Relaxed structures: HfB2

Films of HfB2 with (11-20) faces were cut to different thicknesses. Each has the bulk's composition, and bare surfaces. The in-plane lattice was held at the bulk's, and all atoms relaxed.

The (11-20) surface of HfB2 (P6/mmm), 6.3 Å film, relaxed in PBEsol:
12
Lattice="3.4473 0 0 0 5.4164 0 0 0 17.692" pbc="T T F"
Hf 0 2.708 6.437
B 1.724 0.871 6.572
B 1.724 4.545 6.572
Hf 0 0 8.017
B 1.724 1.817 8.045
B 1.724 3.599 8.045
B 1.724 0.891 9.647
B 1.724 4.525 9.647
Hf 0 2.708 9.675
B 1.724 1.837 11.12
B 1.724 3.58 11.12
Hf 0 0 11.255

The (11-20) surface of HfB2 (P6/mmm), 7.8 Å film, relaxed in PBEsol:
15
Lattice="3.4473 0 0 0 5.4164 0 0 0 19.256" pbc="T T F"
Hf 0 2.708 6.435
B 1.724 0.866 6.561
B 1.724 4.55 6.561
Hf 0 0 8.008
B 1.724 1.816 8.042
B 1.724 3.6 8.042
B 1.724 0.904 9.628
Hf 0 2.708 9.628
B 1.724 4.513 9.628
Hf 0 0 11.248
B 1.724 1.816 11.214
B 1.724 3.6 11.214
B 1.724 0.866 12.695
B 1.724 4.55 12.695
Hf 0 2.708 12.82

The (11-20) surface of HfB2 (P6/mmm), 9.4 Å film, relaxed in PBEsol:
18
Lattice="3.4473 0 0 0 5.4164 0 0 0 20.82" pbc="T T F"
Hf 0 2.708 6.444
B 1.724 0.864 6.56
B 1.724 4.553 6.56
Hf 0 0 8.017
B 1.724 1.818 8.037
B 1.724 3.599 8.037
B 1.724 0.906 9.627
Hf 0 2.708 9.62
B 1.724 4.51 9.627
Hf 0 0 11.2
B 1.724 1.802 11.193
B 1.724 3.615 11.193
B 1.724 0.891 12.783
Hf 0 2.708 12.803
B 1.724 4.526 12.783
B 1.724 1.845 14.26
B 1.724 3.572 14.26
Hf 0 0 14.376

The (11-20) surface of HfB2 (P6/mmm), 10.9 Å film, relaxed in PBEsol:
21
Lattice="3.4473 0 0 0 5.4164 0 0 0 22.384" pbc="T T F"
Hf 0 2.708 6.44
B 1.724 0.862 6.551
B 1.724 4.554 6.551
Hf 0 0 8.032
B 1.724 1.814 8.034
B 1.724 3.602 8.034
B 1.724 0.906 9.621
Hf 0 2.708 9.626
B 1.724 4.51 9.621
Hf 0 0 11.192
B 1.724 1.804 11.192
B 1.724 3.612 11.192
B 1.724 0.906 12.763
Hf 0 2.708 12.758
B 1.724 4.51 12.763
Hf 0 0 14.352
B 1.724 1.814 14.35
B 1.724 3.602 14.35
B 1.724 0.862 15.833
B 1.724 4.554 15.833
Hf 0 2.708 15.944
